Relaxed structures: NbIrCo2

In NbIrCo2, every Nb atom was replaced by Ti or Ta. Each began in the structure of NbIrCo2, and the atoms and the lattice relaxed within its symmetry.

TaIrCo2 (Amm2), relaxed in PBEsol (Quantum ESPRESSO):
{"group": "Amm2", "cell": {"a": 4.209, "b": 5.306, "c": 9.123}, "sites": [["Co", "2a", 0, 0, 0.4889], ["Co", "2b", 0.5, 0, 0.1661], ["Co", "4d", 0, 0.2378, 0.2433], ["Ir", "4e", 0.5, 0.2417, 0.4047], ["Ta", "2a", 0, 0, 0.9996], ["Ta", "2b", 0.5, 0, 0.6593]]}
